Relaxed structures: Sn3GeSSe7

In Sn3GeSSe7, one Se atom in 28 (site 7 of 7) was replaced by Sb or Te. All runs used one cell of 48 atoms, in which the atoms and the lattice relaxed.

Sb substituting for Se (site 7 of 7) in Sn3GeSSe7 (P3m1), 1 in 28, relaxed in r2SCAN+D3(BJ) (our DFT code):
{"group": "P3m1", "cell": {"a": 7.523, "c": 24.44}, "sites": [["Ge", "1b", "1/3", "2/3", 0.5025], ["Ge", "3d", 0.3324, 0.1662, 0.5025], ["S", "1a", 0, 0, 0.684], ["S", "3d", 0.0006, 0.5003, 0.6841], ["Sb", "1a", 0, 0, 0.141], ["Se", "1a", 0, 0, 0.4432], ["Se", "1a", 0, 0, 0.9398], ["Se", "1c", "2/3", "1/3", 0.0695], ["Se", "1c", "2/3", "1/3", 0.3192], ["Se", "1c", "2/3", "1/3", 0.5613], ["Se", "1c", "2/3", "1/3", 0.8074], ["Se", "3d", 0.0021, 0.5011, 0.4429], ["Se", "3d", 0.1664, 0.3328, 0.8079], ["Se", "3d", 0.1667, 0.3334, 0.3191], ["Se", "3d", 0.1669, 0.3339, 0.5615], ["Se", "3d", 0.1689, 0.3379, 0.0731], ["Se", "3d", 0.5003, 0.0007, 0.1872], ["Se", "3d", 0.5065, 0.013, 0.9354], ["Sn", "1b", "1/3", "2/3", 0.2534], ["Sn", "1b", "1/3", "2/3", 0.7429], ["Sn", "1b", "1/3", "2/3", 0.991], ["Sn", "3d", 0.3334, 0.1667, 0.7425], ["Sn", "3d", 0.3356, 0.1678, 0.0041], ["Sn", "3d", 0.338, 0.169, 0.2547]]}

Sb substituting for Se (site 7 of 7) in Sn3GeSSe7 (P3m1), 1 in 28, relaxed in rVV10 (our DFT code):
{"group": "P3m1", "cell": {"a": 7.788, "c": 23.669}, "sites": [["Ge", "1b", "1/3", "2/3", 0.505], ["Ge", "3d", 0.3292, 0.1646, 0.5042], ["S", "1a", 0, 0, 0.6764], ["S", "3d", 0.0007, 0.5004, 0.6764], ["Sb", "1a", 0, 0, 0.1369], ["Se", "1a", 0, 0, 0.4414], ["Se", "1a", 0, 0, 0.9328], ["Se", "1c", "2/3", "1/3", 0.0707], ["Se", "1c", "2/3", "1/3", 0.3318], ["Se", "1c", "2/3", "1/3", 0.5652], ["Se", "1c", "2/3", "1/3", 0.8056], ["Se", "3d", 0.0009, 0.5004, 0.1899], ["Se", "3d", 0.0095, 0.5047, 0.4408], ["Se", "3d", 0.1656, 0.3312, 0.3302], ["Se", "3d", 0.1658, 0.3316, 0.5667], ["Se", "3d", 0.166, 0.332, 0.8067], ["Se", "3d", 0.1684, 0.3368, 0.0751], ["Se", "3d", 0.5072, 0.0144, 0.927], ["Sn", "1b", "1/3", "2/3", 0.2601], ["Sn", "1b", "1/3", "2/3", 0.7386], ["Sn", "1b", "1/3", "2/3", 0.9829], ["Sn", "3d", 0.3332, 0.1666, 0.7377], ["Sn", "3d", 0.3376, 0.1688, 0.9999], ["Sn", "3d", 0.3431, 0.1716, 0.2632]]}

Sb substituting for Se (site 7 of 7) in Sn3GeSSe7 (P3m1), 1 in 28, relaxed in LDA (CP2K):
{"group": "P3m1", "cell": {"a": 7.512, "c": 22.901}, "sites": [["Ge", "1b", "1/3", "2/3", 0.5057], ["Ge", "3d", 0.3312, 0.1656, 0.5046], ["S", "1a", 0, 0, 0.6743], ["S", "3d", 0.0011, 0.5006, 0.6745], ["Sb", "1a", 0, 0, 0.1464], ["Se", "1a", 0, 0, 0.4419], ["Se", "1a", 0, 0, 0.9348], ["Se", "1c", "2/3", "1/3", 0.0728], ["Se", "1c", "2/3", "1/3", 0.3284], ["Se", "1c", "2/3", "1/3", 0.5665], ["Se", "1c", "2/3", "1/3", 0.8053], ["Se", "3d", 0.0006, 0.5003, 0.1871], ["Se", "3d", 0.008, 0.504, 0.4414], ["Se", "3d", 0.166, 0.3321, 0.8063], ["Se", "3d", 0.1661, 0.3321, 0.5674], ["Se", "3d", 0.1663, 0.3326, 0.3274], ["Se", "3d", 0.1701, 0.3402, 0.076], ["Se", "3d", 0.5077, 0.0154, 0.9298], ["Sn", "1b", "1/3", "2/3", 0.2575], ["Sn", "1b", "1/3", "2/3", 0.7379], ["Sn", "1b", "1/3", "2/3", 0.9865], ["Sn", "3d", 0.3332, 0.1666, 0.7369], ["Sn", "3d", 0.335, 0.1675, 0.0032], ["Sn", "3d", 0.3392, 0.1696, 0.2594]]}

Te substituting for Se (site 7 of 7) in Sn3GeSSe7 (P3m1), 1 in 28, relaxed in r2SCAN+D3(BJ) (our DFT code):
{"group": "P3m1", "cell": {"a": 7.523, "c": 24.723}, "sites": [["Ge", "1b", "1/3", "2/3", 0.5042], ["Ge", "3d", 0.3333, 0.1667, 0.5042], ["S", "1a", 0, 0, 0.6827], ["S", "3d", 0.0001, 0.5001, 0.6827], ["Se", "1a", 0, 0, 0.4457], ["Se", "1a", 0, 0, 0.9322], ["Se", "1c", "2/3", "1/3", 0.0612], ["Se", "1c", "2/3", "1/3", 0.3225], ["Se", "1c", "2/3", "1/3", 0.5626], ["Se", "1c", "2/3", "1/3", 0.8049], ["Se", "3d", 0, 0.5, 0.4457], ["Se", "3d", 0.1666, 0.3333, 0.8049], ["Se", "3d", 0.1667, 0.3333, 0.5626], ["Se", "3d", 0.167, 0.3339, 0.3221], ["Se", "3d", 0.1679, 0.3358, 0.0606], ["Se", "3d", 0.5007, 0.0014, 0.1932], ["Se", "3d", 0.5008, 0.0016, 0.9316], ["Sn", "1b", "1/3", "2/3", 0.2571], ["Sn", "1b", "1/3", "2/3", 0.7408], ["Sn", "1b", "1/3", "2/3", 0.9952], ["Sn", "3d", 0.3333, 0.1667, 0.7407], ["Sn", "3d", 0.3336, 0.1668, 0.9966], ["Sn", "3d", 0.3352, 0.1676, 0.2578], ["Te", "1a", 0, 0, 0.1832]]}

Te substituting for Se (site 7 of 7) in Sn3GeSSe7 (P3m1), 1 in 28, relaxed in rVV10 (our DFT code):
{"group": "P3m1", "cell": {"a": 7.752, "c": 23.93}, "sites": [["Ge", "1b", "1/3", "2/3", 0.5046], ["Ge", "3d", 0.3333, 0.1666, 0.5044], ["S", "1a", 0, 0, 0.6771], ["S", "3d", 0.0004, 0.5002, 0.6771], ["Se", "1a", 0, 0, 0.4422], ["Se", "1a", 0, 0, 0.9289], ["Se", "1c", "2/3", "1/3", 0.0649], ["Se", "1c", "2/3", "1/3", 0.3286], ["Se", "1c", "2/3", "1/3", 0.5662], ["Se", "1c", "2/3", "1/3", 0.8057], ["Se", "3d", 0.0004, 0.5002, 0.4423], ["Se", "3d", 0.1665, 0.3331, 0.806], ["Se", "3d", 0.1666, 0.3332, 0.5662], ["Se", "3d", 0.1674, 0.3347, 0.328], ["Se", "3d", 0.1689, 0.3378, 0.0639], ["Se", "3d", 0.5011, 0.0023, 0.1918], ["Se", "3d", 0.5016, 0.0032, 0.9278], ["Sn", "1b", "1/3", "2/3", 0.2589], ["Sn", "1b", "1/3", "2/3", 0.7384], ["Sn", "1b", "1/3", "2/3", 0.994], ["Sn", "3d", 0.3333, 0.1666, 0.7382], ["Sn", "3d", 0.3337, 0.1668, 0.9968], ["Sn", "3d", 0.3356, 0.1678, 0.2603], ["Te", "1a", 0, 0, 0.1817]]}

Te substituting for Se (site 7 of 7) in Sn3GeSSe7 (P3m1), 1 in 28, relaxed in LDA (CP2K):
{"group": "P3m1", "cell": {"a": 7.497, "c": 23.33}, "sites": [["Ge", "1b", "1/3", "2/3", 0.5067], ["Ge", "3d", 0.3332, 0.1666, 0.5065], ["S", "1a", 0, 0, 0.6745], ["S", "3d", 0.0003, 0.5001, 0.6744], ["Se", "1a", 0, 0, 0.4446], ["Se", "1a", 0, 0, 0.9281], ["Se", "1c", "2/3", "1/3", 0.0639], ["Se", "1c", "2/3", "1/3", 0.3297], ["Se", "1c", "2/3", "1/3", 0.5681], ["Se", "1c", "2/3", "1/3", 0.8035], ["Se", "3d", 0.0005, 0.5002, 0.4447], ["Se", "3d", 0.1665, 0.3331, 0.5681], ["Se", "3d", 0.1666, 0.3332, 0.8037], ["Se", "3d", 0.1671, 0.3343, 0.3289], ["Se", "3d", 0.1688, 0.3376, 0.063], ["Se", "3d", 0.5012, 0.0024, 0.1931], ["Se", "3d", 0.5016, 0.0032, 0.9271], ["Sn", "1b", "1/3", "2/3", 0.2601], ["Sn", "1b", "1/3", "2/3", 0.7363], ["Sn", "1b", "1/3", "2/3", 0.9933], ["Sn", "3d", 0.3333, 0.1667, 0.7361], ["Sn", "3d", 0.3336, 0.1668, 0.9959], ["Sn", "3d", 0.3356, 0.1678, 0.2613], ["Te", "1a", 0, 0, 0.1827]]}
